Tetragonal NbRuSi from first principles

This crystal was derived from NbCoSi (P4/nmm) by replacing Co by Ru.

Structure relaxed by r2SCAN in our DFT code. Relaxed separately: the hybrid HSE06 (our DFT code).

Computing times, on virtual CPUs of a shared AMD EPYC server
Method | k-points | One run
r2SCAN (our DFT code) | 11×11×6 | 44 s on 1 CPU
rMS-RPBEl (VASP) | 11×11×6 | not given
TPSS (VASP) | 11×11×6 | not given
HSE06 (our DFT code) | 9×9×5 | 37 s on 4 CPUs
One run is the wall time to compute the 6-atom cell from scratch, at fixed geometry with those k-points, plus any analysis of its bands, orbitals and charges, which differs between methods.

The plasma energy is the unscreened one, from the bands' slopes on the Fermi surface, which was sampled on a fine grid of its own, and not on the k-mesh. It is not the plasmon's energy, which is shifted by transitions between bands. Among metals that have been measured, Drude fits to optical data mostly come within 10% of such values for simple and noble metals. They are up to about 40% lower for transition metals and their compounds, and lower still for strongly correlated ones. The mean over directions is a root mean square. The resistivity is only the part that phonons cause in a perfect, ordered crystal, by the Boltzmann equation with harmonic phonons and no thermal expansion. In tests, half of 74 compounds measured 1.1 to 2 times r2SCAN's value, or 1.2 to 2.1 times PBEsol's, in part from their defects. A quarter measured more, carbides often several times as much, and a few about a third less than was computed. With a mean free path under about 3 nm a real metal's resistivity begins to saturate. That is left out, and may be why PBEsol puts titanium's and vanadium's about 25% high. Vanadium's is 60% high in r2SCAN, which makes its coupling too strong. The mean over directions is the inverse of the mean conductivity, and is near a polycrystal's value. HSE06 tends to make a metal's bands too wide and its moments too large, so a GGA is often nearer to measurement.

Tetragonal, P4/nmm (No. 129, origin choice 1), with a = 3.791 Å, c = 6.347 Å
Si 2c (0, 1/2, 0.249)
Ru 2a (0, 0, 0)
Nb 2c (1/2, 0, 0.329)

Formation energy (eV/atom): r2SCAN gives −0.580, HSE06 gives −0.667
Volume per atom (Å³): r2SCAN gives 15.20, HSE06 gives 15.10
Resistivity from phonons at 300 K (mean over directions), in μΩ cm: r2SCAN gives 40.4
Drude plasma energy (mean over directions), in eV: r2SCAN gives 4.22

It has no band gap in r2SCAN, and the states at the Fermi level are mainly Ru d and Nb d. It has none in HSE06 either.

At 0 K, r2SCAN finds no imaginary vibration in a supercell of 192 atoms.